Relaxed structures: Zr2TiNbN4

Films of Zr2TiNbN4 with (110) faces were cut to different thicknesses. Each has the bulk's composition, and bare surfaces. The in-plane lattice was held at the bulk's, and all atoms relaxed.

The (110) surface of Zr2TiNbN4 (P4mm), 4.4 Å film, relaxed in r2SCAN:
16
Lattice="8.9366 0 0 0 4.4717 0 0 0 15.2201" pbc="T T F"
N 2.31 0 6.333
Zr 0.113 0 6.511
N 6.648 0 6.538
N 4.456 2.236 6.492
Zr 6.625 2.236 6.524
N 8.932 2.236 6.524
Ti 4.345 0 6.654
Nb 2.316 2.236 6.659
Nb 2.316 0 8.561
Ti 4.345 2.236 8.566
N 4.456 0 8.728
Zr 6.625 0 8.696
N 8.932 0 8.696
Zr 0.113 2.236 8.709
N 6.648 2.236 8.682
N 2.31 2.236 8.887

The (110) surface of Zr2TiNbN4 (P4mm), 4.4 Å film, relaxed in PBEsol:
16
Lattice="8.8627 0 0 0 4.4403 0 0 0 15.2201" pbc="T T F"
N 2.301 0 6.414
N 0.011 2.22 6.447
Zr 0.066 0 6.542
N 6.578 0 6.493
N 4.402 2.22 6.49
Zr 6.588 2.22 6.54
Nb 2.27 2.22 6.64
Ti 4.371 0 6.659
Nb 2.27 0 8.58
Ti 4.371 2.22 8.561
N 4.402 0 8.73
Zr 6.588 0 8.68
Zr 0.066 2.22 8.678
N 6.578 2.22 8.727
N 0.011 0 8.773
N 2.301 2.22 8.806

The (110) surface of Zr2TiNbN4 (P4mm), 6.7 Å film, relaxed in r2SCAN:
24
Lattice="8.9366 0 0 0 4.4717 0 0 0 17.4402" pbc="T T F"
N 2.322 0 6.391
N 6.623 0 6.399
N 0.033 2.236 6.358
N 4.433 2.236 6.508
Zr 0.086 0 6.563
Zr 6.612 2.236 6.557
Ti 4.382 0 6.734
Nb 2.314 2.236 6.721
N 0.004 0 8.72
Nb 2.258 0 8.72
N 4.441 0 8.72
Zr 6.671 0 8.72
Zr 0.004 2.236 8.72
N 2.323 2.236 8.72
Ti 4.474 2.236 8.72
N 6.643 2.236 8.72
Ti 4.382 0 10.706
Nb 2.314 2.236 10.719
Zr 0.086 0 10.877
N 4.433 2.236 10.932
Zr 6.612 2.236 10.883
N 2.322 0 11.049
N 6.623 0 11.041
N 0.033 2.236 11.082

The (110) surface of Zr2TiNbN4 (P4mm), 6.7 Å film, relaxed in PBEsol:
24
Lattice="8.8627 0 0 0 4.4403 0 0 0 17.4402" pbc="T T F"
N 2.303 0 6.422
N 6.564 0 6.401
N 0.042 2.22 6.365
N 4.389 2.22 6.519
Zr 0.058 0 6.576
Zr 6.569 2.22 6.573
Ti 4.377 0 6.743
Nb 2.283 2.22 6.724
N 0.014 0 8.72
Nb 2.243 0 8.72
N 4.403 0 8.72
Zr 6.618 0 8.72
Zr 0.004 2.22 8.72
N 2.296 2.22 8.72
Ti 4.431 2.22 8.72
N 6.586 2.22 8.72
Ti 4.377 0 10.698
Nb 2.283 2.22 10.717
Zr 0.058 0 10.864
N 4.389 2.22 10.922
Zr 6.569 2.22 10.867
N 2.303 0 11.018
N 6.564 0 11.039
N 0.042 2.22 11.075

The (110) surface of Zr2TiNbN4 (P4mm), 8.9 Å film, relaxed in r2SCAN:
32
Lattice="8.9366 0 0 0 4.4717 0 0 0 19.6602" pbc="T T F"
N 2.335 0 6.273
N 6.625 0 6.438
N 0.009 2.236 6.365
Zr 0.127 0 6.497
N 4.433 2.236 6.547
Zr 6.611 2.236 6.532
Ti 4.332 0 6.711
Nb 2.308 2.236 6.695
N 0.018 0 8.634
Nb 2.286 0 8.59
N 6.643 2.236 8.642
N 4.451 0 8.721
Zr 0.06 2.236 8.712
Zr 6.66 0 8.756
N 2.31 2.236 8.823
Ti 4.411 2.236 8.758
N 2.31 0 10.838
Zr 0.06 0 10.948
Ti 4.411 0 10.902
N 4.451 2.236 10.939
Zr 6.66 2.236 10.904
N 6.643 0 11.019
N 0.018 2.236 11.026
Nb 2.286 2.236 11.071
Ti 4.332 2.236 12.949
Nb 2.308 0 12.965
N 4.433 0 13.113
Zr 6.611 0 13.128
Zr 0.127 2.236 13.164
N 6.625 2.236 13.222
N 0.009 0 13.295
N 2.335 2.236 13.388

The (110) surface of Zr2TiNbN4 (P4mm), 8.9 Å film, relaxed in PBEsol:
32
Lattice="8.8627 0 0 0 4.4403 0 0 0 19.6602" pbc="T T F"
N 2.313 0 6.342
N 6.569 0 6.443
N 0.024 2.22 6.387
Zr 0.104 0 6.527
N 4.391 2.22 6.581
Zr 6.565 2.22 6.556
Ti 4.323 0 6.742
Nb 2.285 2.22 6.715
Nb 2.256 0 8.634
N 0.024 0 8.652
N 4.408 0 8.733
Zr 0.035 2.22 8.728
N 6.583 2.22 8.658
Zr 6.61 0 8.759
N 2.289 2.22 8.801
Ti 4.398 2.22 8.785
Zr 0.035 0 10.933
N 2.289 0 10.86
Ti 4.398 0 10.875
N 4.408 2.22 10.927
Zr 6.61 2.22 10.901
N 6.583 0 11.002
N 0.024 2.22 11.009
Nb 2.256 2.22 11.026
Nb 2.285 0 12.945
Ti 4.323 2.22 12.918
N 4.391 0 13.08
Zr 6.565 0 13.104
Zr 0.104 2.22 13.133
N 6.569 2.22 13.217
N 0.024 0 13.273
N 2.313 2.22 13.319

The (110) surface of Zr2TiNbN4 (P4mm), 11.1 Å film, relaxed in r2SCAN:
40
Lattice="8.9366 0 0 0 4.4717 0 0 0 21.8803" pbc="T T F"
N 0.021 2.236 6.337
N 2.329 0 6.364
N 6.61 0 6.397
Zr 0.098 0 6.509
N 4.423 2.236 6.55
Zr 6.603 2.236 6.519
Ti 4.361 0 6.745
Nb 2.309 2.236 6.733
N 0.006 0 8.668
Nb 2.276 0 8.689
Zr 6.656 0 8.705
Zr 0.032 2.236 8.693
N 6.647 2.236 8.667
N 4.446 0 8.777
N 2.316 2.236 8.794
Ti 4.447 2.236 8.768
Zr 0.056 0 10.94
N 2.312 0 10.94
Ti 4.427 0 10.94
N 6.649 0 10.94
N 0.029 2.236 10.94
Nb 2.315 2.236 10.94
N 4.458 2.236 10.94
Zr 6.646 2.236 10.94
N 4.446 0 13.103
N 2.316 2.236 13.086
Ti 4.447 2.236 13.112
N 0.006 0 13.212
Nb 2.276 0 13.191
Zr 6.656 0 13.175
Zr 0.032 2.236 13.188
N 6.647 2.236 13.213
Ti 4.361 0 15.136
Nb 2.309 2.236 15.148
N 4.423 2.236 15.33
Zr 0.098 0 15.371
Zr 6.603 2.236 15.361
N 2.329 0 15.517
N 6.61 0 15.483
N 0.021 2.236 15.544

The (110) surface of Zr2TiNbN4 (P4mm), 11.1 Å film, relaxed in PBEsol:
40
Lattice="8.8627 0 0 0 4.4403 0 0 0 21.8803" pbc="T T F"
N 2.311 0 6.426
N 6.556 0 6.41
N 0.036 2.22 6.356
Zr 0.075 0 6.542
N 4.383 2.22 6.571
Zr 6.559 2.22 6.55
Ti 4.353 0 6.773
Nb 2.283 2.22 6.756
N 0.014 0 8.687
Nb 2.255 0 8.73
Zr 6.605 0 8.718
Zr 0.02 2.22 8.706
N 6.588 2.22 8.688
N 4.405 0 8.794
N 2.294 2.22 8.796
Ti 4.418 2.22 8.781
Zr 0.041 0 10.94
N 2.288 0 10.94
Ti 4.4 0 10.94
N 6.588 0 10.94
N 0.028 2.22 10.94
Nb 2.28 2.22 10.94
N 4.413 2.22 10.94
Zr 6.595 2.22 10.94
N 4.405 0 13.087
N 2.294 2.22 13.084
Ti 4.418 2.22 13.099
N 0.014 0 13.193
Nb 2.255 0 13.15
Zr 6.605 0 13.163
Zr 0.02 2.22 13.174
N 6.588 2.22 13.192
Ti 4.353 0 15.107
Nb 2.283 2.22 15.125
Zr 0.075 0 15.339
N 4.383 2.22 15.309
Zr 6.559 2.22 15.33
N 2.311 0 15.454
N 6.556 0 15.47
N 0.036 2.22 15.525
